Relaxed structures: Ga3Al2P5

One point defect at a time was put into Ga3Al2P5: Ga-on-Al antisite (site 2 of 2); Ga vacancy (site 1 of 3); Ga interstitial. The perfect cell has 30 atoms. Its lattice was held, and the atoms relaxed.

Ga3Al2P5 (Cm), relaxed in PBE (Quantum ESPRESSO):
{"group": "Cm", "cell": {"a": 6.743, "b": 3.893, "c": 16.045, "beta": 98.05}, "sites": [["Al", "2a", 0.1001, 0.5, 0.8], ["Al", "2a", 0.2, 0, 0.6001], ["Ga", "2a", 0.3001, 0.5, 0.4001], ["Ga", "2a", 0.4, 0, 0.2001], ["Ga", "2a", 0.5, 0.5, 0.9999], ["P", "2a", 0.0499, 0.5, 0.6498], ["P", "2a", 0.1502, 0, 0.4504], ["P", "2a", 0.25, 0.5, 0.2501], ["P", "2a", 0.35, 0, 0.05], ["P", "2a", 0.4499, 0.5, 0.8495]]}

A neutral Ga-on-Al antisite (site 2 of 2) in Ga3Al2P5 (Cm), 30-atom cell, relaxed in PBE (Quantum ESPRESSO):
30
Lattice="0 6.7431 0 5.8397 3.3715 0 -1.9466 -1.1238 -15.8864" pbc="T T T"
P 1.946 1.124 -15.091
P 0 4.495 -15.091
P 3.893 4.495 -15.091
Ga 1.947 1.124 -12.708
Ga 0 4.496 -12.708
Ga 3.893 4.495 -12.708
P 0 0 -11.914
P 1.947 3.372 -11.914
P 3.894 6.743 -11.914
Ga 0.001 0 -9.532
Ga 1.946 3.372 -9.531
Ga 3.893 6.742 -9.531
P 0 2.248 -8.732
P 3.893 2.248 -8.738
P 1.946 5.619 -8.732
Al 0 2.248 -6.354
Ga 3.893 2.248 -6.355
Al 1.947 5.619 -6.354
P 1.942 1.121 -5.559
P 0.005 4.493 -5.559
P 3.893 4.501 -5.559
Al 1.946 1.124 -3.177
Al 0 4.495 -3.177
Al 3.893 4.495 -3.177
P -0.001 0 -2.39
P 1.947 3.371 -2.39
P 3.893 6.743 -2.39
Ga 0 0 -0.001
Ga 1.947 3.371 -0.001
Ga 3.893 6.743 -0.001

A neutral Ga vacancy (site 1 of 3) in Ga3Al2P5 (Cm), 30-atom cell, relaxed in PBE (Quantum ESPRESSO):
29
Lattice="0 6.7431 0 5.8397 3.3715 0 -1.9466 -1.1238 -15.8864" pbc="T T T"
Ga 0.002 2.244 -15.864
Ga 1.944 5.623 -15.864
P 2.077 1.199 -15.152
P 3.89 4.345 -15.161
P -0.132 4.568 -15.161
Ga 1.954 1.128 -12.78
Ga -0.021 4.502 -12.782
Ga 3.888 4.474 -12.782
P -0.004 -0.002 -11.941
P 1.938 3.371 -11.946
P 3.888 6.736 -11.946
Ga 0.002 0.001 -9.542
Ga 1.94 3.374 -9.549
Ga 3.892 6.736 -9.549
P -0.002 2.25 -8.728
P 3.888 2.245 -8.739
P 1.947 5.616 -8.728
Al 0.002 2.25 -6.324
Al 3.896 2.249 -6.331
Al 1.949 5.62 -6.324
P 1.945 1.123 -5.537
P 0.001 4.505 -5.535
P 3.902 4.492 -5.535
Al 1.92 1.108 -3.114
Al 0.005 4.538 -3.108
Al 3.933 4.479 -3.108
P 1.952 3.374 -2.377
P 3.898 6.746 -2.377
P 0.01 0.006 -2.268

A neutral Ga interstitial in Ga3Al2P5 (Cm), 30-atom cell, relaxed in PBE (Quantum ESPRESSO):
31
Lattice="0 6.7431 0 5.8397 3.3715 0 -1.9466 -1.1238 -15.8864" pbc="T T T"
Ga 0.064 2.216 -15.784
Ga -1.879 5.582 -15.784
Ga 1.997 5.576 -15.785
P 3.953 4.462 -15.05
P 2.01 7.827 -15.05
P 0.061 4.458 -15.019
Ga 0.061 4.458 -12.658
Ga 3.947 4.459 -12.677
Ga 2.004 7.823 -12.677
P 2.007 3.324 -11.905
P 0.052 6.711 -11.905
P 3.956 6.707 -11.905
Ga 2.012 3.307 -9.541
Ga 0.04 6.723 -9.541
Ga 3.982 6.722 -9.544
P 2.012 5.584 -8.845
P 0.064 2.213 -8.728
P 3.958 8.955 -8.728
Al 2.009 5.583 -6.533
Al 0.072 2.208 -6.36
Al 3.958 8.964 -6.36
P 0.048 4.451 -5.563
P 3.976 4.457 -5.555
P 2.017 7.849 -5.555
Ga 2.016 5.587 -3.958
Al 2.01 1.269 -3.106
Al -0.096 4.367 -3.124
Al 4.114 4.369 -3.106
P 2.008 3.427 -2.291
P 0.142 6.659 -2.291
P 3.875 6.66 -2.29
